Relaxed structures: Fe4Ni

The outermost plane of Fe on both faces of a (001) film of Fe4Ni was replaced by Mn, Ru or W. The film has 5 atoms in its cell. They relaxed, at the in-plane lattice that an earlier step gave it.

A (001) film of Fe4Ni, about 7 Å thick, spin-polarized, relaxed in PBE (VASP) (doubtful):
5
Lattice="2.8663 0 0 0 2.8663 0 0 0 18.6831" pbc="T T F"
Fe 1.433 1.433 6.565
Fe 0 0 7.902
Ni 1.433 1.433 9.342
Fe 0 0 10.781
Fe 1.433 1.433 12.118

A (001) film of Fe4Ni, about 7 Å thick, with Mn for the outermost Fe, spin-polarized, relaxed in PBE (VASP):
5
Lattice="2.8663 0 0 0 2.8663 0 0 0 18.5481" pbc="T T F"
Mn 1.433 1.433 6.281
Fe 0 0 7.85
Ni 1.433 1.433 9.274
Fe 0 0 10.699
Mn 1.433 1.433 12.267

A (001) film of Fe4Ni, about 7 Å thick, with Ru for the outermost Fe, spin-polarized, relaxed in PBE (VASP):
5
Lattice="2.8663 0 0 0 2.8663 0 0 0 18.5481" pbc="T T F"
Ru 1.433 1.433 6.444
Fe 0 0 7.832
Ni 1.433 1.433 9.274
Fe 0 0 10.716
Ru 1.433 1.433 12.104

A (001) film of Fe4Ni, about 7 Å thick, with W for the outermost Fe, spin-polarized, relaxed in PBE (VASP):
5
Lattice="2.8663 0 0 0 2.8663 0 0 0 18.5481" pbc="T T F"
W 1.433 1.433 6.385
Fe 0 0 7.888
Ni 1.433 1.433 9.274
Fe 0 0 10.66
W 1.433 1.433 12.163
